Crystal record: MoFe2GaN (P4/mmm)

The starting structure is a calculated one from the Alexandria database (agm001613600).

Our DFT code relaxed the cell in r2SCAN, with our DFT code's soft PAW datasets, plane waves to 500 eV, Gaussian smearing of 0.1 eV. A copy was also relaxed with PBEsol (our DFT code) and the machine-learned potential SevenNet-l3i5.

Computing times, on virtual CPUs of a shared AMD EPYC server
Method | k-points | One run
r2SCAN (our DFT code) | 10×10×9 | 71 s on 1 CPU
r2SCAN (VASP) | 10×10×9 | not given
PBEsol (our DFT code) | 10×10×9 | 45 s on 1 CPU
r2SCAN+SOC (VASP) | 10×10×9 | not given
mBEEF (VASP) | 10×10×9 | not given
r2SCAN+rVV10 (VASP) | 10×10×9 | not given
HSE06 (VASP) | 6×6×5 | not given
SevenNet-l3i5 | n/a | under 1 s on 1 CPU
PBEsol+DMFT (w2dynamics) | 14×14×14 | not given
One run is the wall time to compute the 5-atom cell from scratch, at fixed geometry with those k-points, plus any analysis of its bands, orbitals and charges, which differs between methods. DMFT's k-points and times are for primitive cells, which can have fewer atoms, and one run covers its bands and all the iterations of its loop.

r2SCAN tends to overstate a metal's moments. Bulk MoFe2GaN was computed with parallel spins. At its relaxed geometry under PBEsol, the lower of two antiparallel starts ends about 40 meV per magnetic atom higher, and no other order was tried. That test may not hold for r2SCAN, which finds much larger moments.

data_MoFe2GaN
_symmetry_space_group_name_H-M 'P4/mmm'
_symmetry_Int_Tables_number 123
_cell_length_a 3.81
_cell_length_b 3.81
_cell_length_c 4.089
_cell_angle_alpha 90
_cell_angle_beta 90
_cell_angle_gamma 90
loop_
_atom_site_label
_atom_site_fract_x
_atom_site_fract_y
_atom_site_fract_z
N1 0 0 0.5
Fe1 0 0.5 0.5
Ga1 0.5 0.5 0
Mo1 0 0 0

At 0 K, r2SCAN finds no imaginary vibration at the zone centre, though SevenNet-l3i5 finds it unstable, with imaginary vibration at the zone centre (down to 128i cm⁻¹).

Property | r2SCAN | PBEsol | SevenNet-l3i5
Formation energy (eV/atom) | −0.170 | −0.299 | −0.196
Spin moment per atom (μB) | 0.81 | 0.74 | n/a
Volume per atom (Å³) | 11.87 | 11.49 | 11.43
Bulk modulus (GPa) | n/a | 225 | 257

It has no band gap in r2SCAN, and the states at the Fermi level are mainly Fe d and Mo d. LDA in the program GPAW has no result, as it didn't converge within the allowed steps. The hybrid HSEsol in our DFT code has no result, as its electronic state failed the program's own checks. Dynamical mean-field theory (PBEsol+DMFT in w2dynamics; U = 7.2 eV and J = 0.82 eV on Fe d; U = 3.7 eV and J = 0.53 eV on Mo d; a static U of 6 eV on N p) describes the paramagnet at 600 K. Such results depend on U and J, and some true Mott insulators stay metals. The paramagnet is a metal whose quasiparticles are damped, so its mass enhancement is rough. It has a mass enhancement of 4.1 and unscreened d moments of up to 1.6 μB.